Relaxed structures: Si

In pure Si, one Si atom in 32 was replaced by C, Al or Sb. All runs used one cell of 32 atoms, in which the atoms and the lattice relaxed.

C substituting for Si in Si (Fd-3m), 1 in 32, relaxed in PBEsol (VASP):
{"group": "I-43m", "cell": {"a": 10.727}, "sites": [["C", "2a", 0, 0, 0], ["Si", "6b", 0, 0, 0.5], ["Si", "8c", 0.1067, 0.1067, 0.8933], ["Si", "24g", 0.0004, 0.2438, 0.2438], ["Si", "24g", 0.1248, 0.3718, 0.6282]]}
